TaMoGe2Si2 (Cm)

TaMoGe2Si2 was modelled from TaWGe2Si2 (Cm; itself made from WSi2 by substitution) by replacing W by Mo.

Method
Structure relaxed by PBEsol in the program VASP. Relaxed separately: the machine-learned potential PET-OMAD-S.

Computing times, on virtual CPUs of a shared server
Method | k-points | One run
PBEsol (VASP) | 13×13×7 | 3.7 min on 4 CPUs
rSCAN (VASP) | 13×13×7 | 5.2 min on 6 CPUs
PET-OMAD-S | n/a | under 1 s on 1 CPU
One run is the wall time to compute the 6-atom cell from scratch, at fixed geometry with those k-points, plus any analysis of its bands, orbitals and charges, which differs between methods.

The density of states is a broadened average over interpolated bands, and can be 20% or more from the value at the Fermi level itself.

Structure
The crystal is monoclinic (Cm). Its primitive cell in fractional coordinates:
a, b, c = 4.685, 4.685, 6.583 Å; α, β, γ = 110.47°, 110.47°, 40.85°
Si 0.3368 0.3368 0.6795
Si 0.663 0.663 0.8308
Ge 0.3342 0.3342 0.1579
Ge 0.6667 0.6667 0.3345
Ta 0.0001 0.0001 0.5056
Mo 0.9991 0.9991 0.9918

Properties
Method | Formation energy (eV/atom) | Volume per atom (Å³) | Bulk modulus (GPa) | Density of states at E_F (states/eV per atom)
PBEsol | −0.385 | 14.61 | n/a | 0.27
PET-OMAD-S | −0.378 | 14.59 | 172 | n/a

It has no band gap in PBEsol, and the states at the Fermi level are mainly Mo d and Ta d.

Stability
At 0 K, PET-OMAD-S finds no imaginary vibration in a supercell of 48 atoms.